Relaxed structures: AuIn8

Films of AuIn8 with (100) faces were cut to different thicknesses. Each has the bulk's composition, and bare surfaces. Indices refer to the conventional cell of the ordered crystal (I4/mmm). On the cubic axes of the simpler crystal in which In and Au aren't told apart, (100) is of the type {110}. The in-plane lattice was held at the bulk's, and all atoms relaxed.

AuIn8 (I4/mmm), relaxed in r2SCAN:
{"group": "I4/mmm", "cell": {"a": 9.913, "c": 4.536}, "sites": [["Au", "2a", 0, 0, 0], ["In", "8h", 0.1584, 0.1584, 0.5], ["In", "8i", 0, 0.3252, 0]]}

The (100) surface of AuIn8 (I4/mmm), 4.9 Å film, relaxed in r2SCAN:
9
Lattice="9.915 0 0 0 4.5359 0 0 0 16.4237" pbc="T T F"
In 0 0 6.596
In 3.464 0 6.574
In 6.451 0 6.574
In 1.918 2.268 8.212
Au 4.957 2.268 8.212
In 7.997 2.268 8.212
In 0 0 9.828
In 3.464 0 9.85
In 6.451 0 9.85

The (100) surface of AuIn8 (I4/mmm), 4.9 Å film, relaxed in PBEsol:
9
Lattice="9.8227 0 0 0 4.494 0 0 0 16.4237" pbc="T T F"
In 0 0 6.596
In 3.421 0 6.591
In 6.401 0 6.591
In 1.851 2.247 8.212
Au 4.911 2.247 8.212
In 7.971 2.247 8.212
In 0 0 9.828
In 3.421 0 9.832
In 6.401 0 9.832

The (100) surface of AuIn8 (I4/mmm), 9.8 Å film, relaxed in r2SCAN:
18
Lattice="9.915 0 0 0 4.5359 0 0 0 21.3351" pbc="T T F"
In 0 0 6.623
In 3.49 0 6.768
In 6.425 0 6.768
In 1.892 2.268 8.173
In 8.023 2.268 8.173
Au 4.957 2.268 8.677
In 0 0 9.708
In 3.395 0 9.928
In 6.52 0 9.928
In 1.562 2.268 11.407
In 8.353 2.268 11.407
In 4.957 2.268 11.627
Au 0 0 12.658
In 3.066 0 13.162
In 6.849 0 13.162
In 1.467 2.268 14.567
In 8.448 2.268 14.567
In 4.957 2.268 14.712

The (100) surface of AuIn8 (I4/mmm), 14.7 Å film, relaxed in r2SCAN:
27
Lattice="9.915 0 0 0 4.5359 0 0 0 26.2464" pbc="T T F"
In 3.484 0 6.651
In 6.431 0 6.651
In 0 0 6.821
In 1.888 2.268 8.118
In 8.027 2.268 8.118
Au 4.957 2.268 8.322
In 3.404 0 9.844
In 6.511 0 9.844
In 0 0 9.971
In 1.574 2.268 11.517
In 4.957 2.268 11.528
In 8.341 2.268 11.517
Au 0 0 13.123
In 3.1 0 13.123
In 6.815 0 13.123
In 1.574 2.268 14.729
In 4.957 2.268 14.719
In 8.341 2.268 14.729
In 0 0 16.275
In 3.404 0 16.403
In 6.511 0 16.403
Au 4.957 2.268 17.925
In 1.888 2.268 18.129
In 8.027 2.268 18.129
In 0 0 19.425
In 3.484 0 19.595
In 6.431 0 19.595

The (100) surface of AuIn8 (I4/mmm), 14.7 Å film, relaxed in PBEsol:
27
Lattice="9.8227 0 0 0 4.494 0 0 0 26.2464" pbc="T T F"
In 3.446 0 6.712
In 6.376 0 6.712
In 0 0 6.813
In 1.823 2.247 8.164
In 8 2.247 8.164
Au 4.911 2.247 8.384
In 3.356 0 9.861
In 6.467 0 9.861
In 0 0 9.98
In 1.561 2.247 11.538
In 4.911 2.247 11.523
In 8.262 2.247 11.538
Au 0 0 13.123
In 3.11 0 13.123
In 6.712 0 13.123
In 1.561 2.247 14.708
In 4.911 2.247 14.723
In 8.262 2.247 14.708
In 0 0 16.266
In 3.356 0 16.385
In 6.467 0 16.385
Au 4.911 2.247 17.863
In 1.823 2.247 18.083
In 8 2.247 18.083
In 0 0 19.433
In 3.446 0 19.535
In 6.376 0 19.535

The (100) surface of AuIn8 (I4/mmm), 19.6 Å film, relaxed in r2SCAN:
36
Lattice="9.915 0 0 0 4.5359 0 0 0 31.1578" pbc="T T F"
In 0 0 6.587
In 3.49 0 6.716
In 6.425 0 6.716
In 1.895 2.268 8.135
In 8.02 2.268 8.135
Au 4.957 2.268 8.544
In 0 0 9.675
In 3.409 0 9.875
In 6.506 0 9.875
In 1.561 2.268 11.399
In 8.354 2.268 11.399
In 4.957 2.268 11.607
Au 0 0 12.597
In 3.031 0 13.079
In 6.884 0 13.079
In 1.527 2.268 14.672
In 4.957 2.268 14.744
In 8.388 2.268 14.672
In 0 0 16.414
In 3.431 0 16.486
In 6.484 0 16.486
In 1.926 2.268 18.079
In 7.988 2.268 18.079
Au 4.957 2.268 18.561
In 0 0 19.551
In 3.397 0 19.759
In 6.518 0 19.759
In 1.549 2.268 21.283
In 8.366 2.268 21.283
In 4.957 2.268 21.483
Au 0 0 22.613
In 3.062 0 23.023
In 6.853 0 23.023
In 1.468 2.268 24.442
In 8.447 2.268 24.442
In 4.957 2.268 24.571

The (100) surface of AuIn8 (I4/mmm), 19.6 Å film, relaxed in PBEsol:
36
Lattice="9.8227 0 0 0 4.494 0 0 0 31.1578" pbc="T T F"
In 0 0 6.829
In 3.449 0 6.779
In 6.373 0 6.779
In 1.842 2.247 8.226
In 7.98 2.247 8.226
Au 4.911 2.247 8.525
In 0 0 9.948
In 3.356 0 9.905
In 6.467 0 9.905
In 1.568 2.247 11.518
In 8.255 2.247 11.518
In 4.911 2.247 11.582
Au 0 0 12.966
In 3.157 0 13.136
In 6.665 0 13.136
In 1.549 2.247 14.647
In 8.274 2.247 14.647
In 4.911 2.247 14.883
In 0 0 16.274
In 3.363 0 16.511
In 6.46 0 16.511
In 1.754 2.247 18.022
In 8.069 2.247 18.022
Au 4.911 2.247 18.192
In 0 0 19.576
In 3.344 0 19.64
In 6.479 0 19.64
In 4.911 2.247 21.21
In 1.556 2.247 21.253
In 8.267 2.247 21.253
Au 0 0 22.633
In 3.069 0 22.932
In 6.754 0 22.932
In 4.911 2.247 24.329
In 1.462 2.247 24.379
In 8.361 2.247 24.379
